Relaxed structures: AuAg3

Biaxial strain was applied to AuAg3 in the (001) plane. Positive strain is tensile. The atoms and the rest of the lattice relaxed, so that the only stress is the imposed one.

AuAg3 (I4/mmm), relaxed in vdW-DF3-opt2 (Quantum ESPRESSO):
{"group": "I4/mmm", "cell": {"a": 4.1, "c": 8.206}, "sites": [["Ag", "2a", 0, 0, 0], ["Ag", "4d", 0, 0.5, 0.25], ["Au", "2b", 0, 0, 0.5]]}

AuAg3 (I4/mmm), relaxed in r2SCAN+D3(BJ)-ATM (our DFT code):
{"group": "I4/mmm", "cell": {"a": 4.091, "c": 8.18}, "sites": [["Ag", "2a", 0, 0, 0], ["Ag", "4d", 0, 0.5, 0.25], ["Au", "2b", 0, 0, 0.5]]}

AuAg3 (I4/mmm), -1% biaxial strain in the (001) plane, relaxed in r2SCAN (our DFT code):
{"group": "I4/mmm", "cell": {"a": 4.068, "c": 8.329}, "sites": [["Ag", "2a", 0, 0, 0], ["Ag", "4d", 0, 0.5, 0.25], ["Au", "2b", 0, 0, 0.5]]}

AuAg3 (I4/mmm), -1% biaxial strain in the (001) plane, relaxed in PBEsol (our DFT code):
{"group": "I4/mmm", "cell": {"a": 4.018, "c": 8.233}, "sites": [["Ag", "2a", 0, 0, 0], ["Ag", "4d", 0, 0.5, 0.25], ["Au", "2b", 0, 0, 0.5]]}

AuAg3 (I4/mmm), -1% biaxial strain in the (001) plane, relaxed in r2SCAN+D3(BJ)-ATM (our DFT code):
{"group": "I4/mmm", "cell": {"a": 4.05, "c": 8.297}, "sites": [["Ag", "2a", 0, 0, 0], ["Ag", "4d", 0, 0.5, 0.25], ["Au", "2b", 0, 0, 0.5]]}

AuAg3 (I4/mmm), -1% biaxial strain in the (001) plane, relaxed in HSE06 (our DFT code):
{"group": "I4/mmm", "cell": {"a": 4.085, "c": 8.408}, "sites": [["Ag", "2a", 0, 0, 0], ["Ag", "4d", 0, 0.5, 0.25], ["Au", "2b", 0, 0, 0.5]]}

AuAg3 (I4/mmm), -2% biaxial strain in the (001) plane, relaxed in r2SCAN (our DFT code):
{"group": "I4/mmm", "cell": {"a": 4.027, "c": 8.456}, "sites": [["Ag", "2a", 0, 0, 0], ["Ag", "4d", 0, 0.5, 0.25], ["Au", "2b", 0, 0, 0.5]]}

AuAg3 (I4/mmm), -2% biaxial strain in the (001) plane, relaxed in PBEsol (our DFT code):
{"group": "I4/mmm", "cell": {"a": 3.977, "c": 8.36}, "sites": [["Ag", "2a", 0, 0, 0], ["Ag", "4d", 0, 0.5, 0.25], ["Au", "2b", 0, 0, 0.5]]}

AuAg3 (I4/mmm), -2% biaxial strain in the (001) plane, relaxed in r2SCAN+D3(BJ)-ATM (our DFT code):
{"group": "I4/mmm", "cell": {"a": 4.01, "c": 8.422}, "sites": [["Ag", "2a", 0, 0, 0], ["Ag", "4d", 0, 0.5, 0.25], ["Au", "2b", 0, 0, 0.5]]}

AuAg3 (I4/mmm), -2% biaxial strain in the (001) plane, relaxed in HSE06 (our DFT code):
{"group": "I4/mmm", "cell": {"a": 4.044, "c": 8.515}, "sites": [["Ag", "2a", 0, 0, 0], ["Ag", "4d", 0, 0.5, 0.25], ["Au", "2b", 0, 0, 0.5]]}

AuAg3 (I4/mmm), -3% biaxial strain in the (001) plane, relaxed in r2SCAN (our DFT code):
{"group": "I4/mmm", "cell": {"a": 3.986, "c": 8.575}, "sites": [["Ag", "2a", 0, 0, 0], ["Ag", "4d", 0, 0.5, 0.25], ["Au", "2b", 0, 0, 0.5]]}

AuAg3 (I4/mmm), -3% biaxial strain in the (001) plane, relaxed in PBEsol (our DFT code):
{"group": "I4/mmm", "cell": {"a": 3.936, "c": 8.478}, "sites": [["Ag", "2a", 0, 0, 0], ["Ag", "4d", 0, 0.5, 0.25], ["Au", "2b", 0, 0, 0.5]]}

AuAg3 (I4/mmm), -3% biaxial strain in the (001) plane, relaxed in vdW-DF3-opt2 (Quantum ESPRESSO):
{"group": "I4/mmm", "cell": {"a": 3.977, "c": 8.565}, "sites": [["Ag", "2a", 0, 0, 0], ["Ag", "4d", 0, 0.5, 0.25], ["Au", "2b", 0, 0, 0.5]]}

AuAg3 (I4/mmm), -3% biaxial strain in the (001) plane, relaxed in r2SCAN+D3(BJ)-ATM (our DFT code):
{"group": "I4/mmm", "cell": {"a": 3.969, "c": 8.542}, "sites": [["Ag", "2a", 0, 0, 0], ["Ag", "4d", 0, 0.5, 0.25], ["Au", "2b", 0, 0, 0.5]]}

AuAg3 (I4/mmm), -3% biaxial strain in the (001) plane, relaxed in HSE06 (our DFT code):
{"group": "I4/mmm", "cell": {"a": 4.003, "c": 8.627}, "sites": [["Ag", "2a", 0, 0, 0], ["Ag", "4d", 0, 0.5, 0.25], ["Au", "2b", 0, 0, 0.5]]}

AuAg3 (I4/mmm), -3% biaxial strain in the (001) plane, other dimensions held, relaxed in r2SCAN (our DFT code):
{"group": "I4/mmm", "cell": {"a": 3.986, "c": 8.213}, "sites": [["Ag", "2a", 0, 0, 0], ["Ag", "4d", 0, 0.5, 0.25], ["Au", "2b", 0, 0, 0.5]]}

AuAg3 (I4/mmm), -3% biaxial strain in the (001) plane, other dimensions held, relaxed in PBEsol (our DFT code):
{"group": "I4/mmm", "cell": {"a": 3.936, "c": 8.118}, "sites": [["Ag", "2a", 0, 0, 0], ["Ag", "4d", 0, 0.5, 0.25], ["Au", "2b", 0, 0, 0.5]]}

AuAg3 (I4/mmm), -3% biaxial strain in the (001) plane, other dimensions held, relaxed in r2SCAN+D3(BJ)-ATM (our DFT code):
{"group": "I4/mmm", "cell": {"a": 3.969, "c": 8.18}, "sites": [["Ag", "2a", 0, 0, 0], ["Ag", "4d", 0, 0.5, 0.25], ["Au", "2b", 0, 0, 0.5]]}

AuAg3 (I4/mmm), -3% biaxial strain in the (001) plane, other dimensions held, relaxed in HSE06 (our DFT code):
{"group": "I4/mmm", "cell": {"a": 4.003, "c": 8.287}, "sites": [["Ag", "2a", 0, 0, 0], ["Ag", "4d", 0, 0.5, 0.25], ["Au", "2b", 0, 0, 0.5]]}
